Orthorhombic CaYb from first principles

The starting structure is that of Yb (Im-3m), with 1/2 of the Yb replaced by Ca in one ordered arrangement.

PBEsol: plane-wave DFT (VASP), gave the structure
PET-OMat-S: machine-learned potential, relaxed for itself

Computing times, on virtual CPUs of a shared server
Method | k-points | One run
PBEsol (VASP) | 10×7×3 | 3.4 min on 2 CPUs
PET-OMat-S | n/a | under 1 s on 1 CPU
One run is the wall time to compute the 8-atom cell from scratch, at fixed geometry with those k-points, plus any analysis of its bands, orbitals and charges, which differs between methods.

The density of states is a broadened average over interpolated bands, and can be 20% or more from the value at the Fermi level itself. PBEsol: The 4f electrons are frozen in the core as in Yb2+, so there are no 4f levels or moments. PBEsol (VASP): With the Yb_2 pseudopotential, volumes can be far from those in all-electron runs with the same functional: YbO's is 5% smaller and YbF2's over 10% smaller, while YbS's is 4% larger. The k-mesh alone can make changes of about 3% in the density of states, so its trend here is hardly resolved.

Orthorhombic, Pmmn (No. 59, origin choice 1), with a = 3.792 Å, b = 5.404 Å, c = 15.188 Å
Ca 2a (0, 0, 0.3109), 2a (0, 0, 0.5631)
Yb 2a (0, 0, 0.8145), 2a (0, 0, 0.0619)

Property | PBEsol | PET-OMat-S
Formation energy (eV/atom) | 0.013 | 0.072
Volume per atom (Å³) | 38.91 | 35.00
Bulk modulus (GPa) | 17 | 26
Density of states at E_F (states/eV per atom) | 1.06 | n/a
Shear modulus (GPa) | 8 | 12
Highest phonon at Γ (cm⁻¹) | 172 | 181

It has no band gap in PBEsol, and the states at the Fermi level are mainly Yb p, Yb d and Ca d. In ABINIT, PBEsol gives a formation energy of 0.056 eV/atom and a density of states at E_F of 2.41 states/eV per atom.

At 0 K, PBEsol finds no imaginary vibration at the zone centre.